Relaxed structures from a DFT study of SnO2 (P42/mnm) with Si on 3.12% of the Sn sites (8.6×10²⁰ cm⁻³); periodic array of neutral dopants, at the undoped r2SCAN lattice

They can include metastable forms, forms that only their symmetry keeps from distorting, and reference structures, such as a clean host or a free molecule. Many lattices were held, and may come from another functional.

A doped cell (64 O, 1 Si and 31 Sn atoms), relaxed in r2SCAN on the undoped crystal's lattice:
96
Lattice="9.5187 0 6.4018 0 9.5187 6.4018 -9.5187 0 6.4018" pbc="T T T"
Si 0 0 0
O -0.858 0.858 1.387
Sn 0 0 3.113
Sn -4.759 0 3.201
Sn 4.759 0 3.201
O -3.265 1.426 3.178
O 1.441 1.441 3.188
O -1.426 3.265 3.178
Sn 0 4.759 3.201
O -5.681 0.922 4.808
O -0.915 0.915 4.766
O 3.825 0.919 4.794
Sn -2.368 2.368 4.793
Sn 2.381 2.381 4.792
O 0.919 3.825 4.794
O -0.922 5.681 4.808
Sn 0 0 6.402
Sn 4.746 0.003 6.402
O -8.183 1.336 6.402
O -3.289 1.447 6.402
O 1.456 1.456 6.402
O 6.178 1.474 6.402
O -6.247 3.271 6.402
O -1.447 3.289 6.402
O 3.301 3.301 6.402
Sn 0.003 4.746 6.402
Sn -4.759 4.759 6.402
Sn 4.759 4.759 6.402
O -3.271 6.247 6.402
O 1.474 6.178 6.402
O -1.336 8.183 6.402
O 0.858 8.661 7.788
O -5.681 0.922 7.996
O -0.915 0.915 8.037
O 3.825 0.919 8.01
Sn -7.187 2.332 7.977
Sn 7.171 2.347 7.975
Sn -2.368 2.368 8.011
Sn 2.381 2.381 8.011
O -3.83 3.83 7.998
O 0.919 3.825 8.01
O 5.693 3.826 8.008
O -5.688 5.688 7.998
O -0.922 5.681 7.996
O 3.826 5.693 8.008
Sn -2.332 7.187 7.977
Sn 2.347 7.171 7.975
O -3.265 1.426 9.626
O 1.441 1.441 9.616
O -6.229 3.29 9.578
O -1.426 3.265 9.626
O 3.29 3.29 9.627
Sn -4.759 4.759 9.606
Sn 0 4.759 9.603
Sn 4.759 4.759 9.599
O -3.29 6.229 9.578
O 6.229 6.229 9.627
O 1.426 6.253 9.579
O -1.441 8.078 9.59
O 3.265 8.092 9.579
Sn 0 0 9.691
Sn -2.347 2.347 11.23
Sn 2.332 2.332 11.229
O -3.826 3.826 11.197
O 0.922 3.837 11.21
O 5.688 3.83 11.207
O -5.693 5.693 11.197
O -0.919 5.693 11.196
O 3.83 5.688 11.207
Sn -2.381 7.138 11.194
Sn -7.171 7.171 11.23
Sn 2.368 7.151 11.194
Sn 7.187 7.187 11.229
O -3.825 8.6 11.196
O 0.915 8.604 11.168
O 5.681 8.597 11.21
O -0.858 0.858 11.417
O -1.474 3.341 12.804
Sn -0.003 4.772 12.804
O -3.301 6.218 12.804
O 1.447 6.23 12.804
O -6.178 8.045 12.804
O -1.456 8.062 12.804
O 3.289 8.072 12.804
Sn -4.746 9.516 12.804
O 0.922 3.837 14.397
O -0.919 5.693 14.411
Sn -2.381 7.138 14.413
Sn 2.368 7.151 14.413
O -3.825 8.6 14.411
O 0.915 8.604 14.439
O 5.681 8.597 14.397
O 1.426 6.253 16.028
O -1.441 8.078 16.017
O 3.265 8.092 16.028
O 0.858 8.661 17.819
